Relaxed structures: Si2CGe

In Si2CGe, every Si atom was replaced by Sn or Pb. Each began in the structure of Si2CGe, and the atoms and the lattice relaxed within its symmetry.

Si2CGe (Pm), unstable to distortion according to a learned potential, relaxed in PBEsol (VASP):
{"group": "Pm", "cell": {"a": 5.854, "b": 3.581, "c": 6.033, "beta": 90.6}, "sites": [["C", "1a", 0.448, 0, 0.7994], ["C", "1b", 0.5396, 0.5, 0.6899], ["Ge", "1a", 0.5507, 0, 0.1266], ["Ge", "1b", 0.8829, 0.5, 0.6963], ["Si", "1a", 0.1198, 0, 0.8093], ["Si", "1a", 0.9521, 0, 0.1464], ["Si", "1b", 0.0576, 0.5, 0.3521], ["Si", "1b", 0.4493, 0.5, 0.38]]}
